Computed properties of Y3Cu2Al (P4/mmm)

Y3Cu2Al was modelled from Y3Ag2Al (P4/mmm) by replacing Ag by Cu.

Our DFT code relaxed the cell in r2SCAN, with our DFT code's soft PAW datasets, plane waves to 500 eV, Gaussian smearing of 0.1 eV. A copy was also relaxed with PBEsol (our DFT code).

Computing times, on virtual CPUs of a shared AMD EPYC server
Method | k-points | One run
r2SCAN (our DFT code) | 10×10×3 | 29 s on 1 CPU
PBEsol (our DFT code) | 10×10×3 | 14 s on 1 CPU
SCAN (VASP) | 10×10×3 | not given
HSE06 (our DFT code) | 8×8×3 | 53 s on 2 CPUs
One run is the wall time to compute the 6-atom cell from scratch, at fixed geometry with those k-points, plus any analysis of its bands, orbitals and charges, which differs between methods.

The plasma energy is the unscreened one, from the bands' slopes on the Fermi surface, which was sampled on a fine grid of its own, and not on the k-mesh. It is not the plasmon's energy, which is shifted by transitions between bands. Among metals that have been measured, Drude fits to optical data mostly come within 10% of such values for simple and noble metals. They are up to about 40% lower for transition metals and their compounds, and lower still for strongly correlated ones. The mean over directions is a root mean square. The product ρλ of resistivity and mean free path follows from the Fermi surface alone, which was sampled on a fine grid of its own, and not on the k-mesh. It assumes one mean free path λ for all electrons, and gives neither ρ nor λ by itself. The smaller it is, the less resistivity a thin film's or wire's surfaces add. As a guide to real films it is rough: among metals that have been measured, fits to resistivity against thickness match it for some, and are larger for most, at times tenfold. The mean over directions is a harmonic one.

The crystal is tetragonal (P4/mmm). Its primitive cell in extended XYZ format, in Å:
6
Lattice="3.4866 0 0 0 3.4866 0 0 0 10.7197" pbc="T T T"
Al 1.743 1.743 5.36
Y 0 0 0
Y 0 0 3.447
Y 0 0 7.272
Cu 1.743 1.743 1.775
Cu 1.743 1.743 8.945

At 0 K, PBEsol finds an imaginary vibration in a supercell of 192 atoms, which may only come from too few k-points, though PBEsol in the program VASP finds no imaginary vibration at the zone centre.

Formation energy (eV/atom): r2SCAN gives −0.315, PBEsol gives −0.291
Volume per atom (Å³): r2SCAN gives 21.72, PBEsol gives 20.98
Drude plasma energy (mean over directions), in eV: r2SCAN gives 3.51, PBEsol gives 3.26
Resistivity times mean free path, ρλ (mean over directions), in 10⁻¹⁶ Ω m²: r2SCAN gives 17.6, PBEsol gives 19.4

It has no band gap in r2SCAN. It has none in HSE06 either.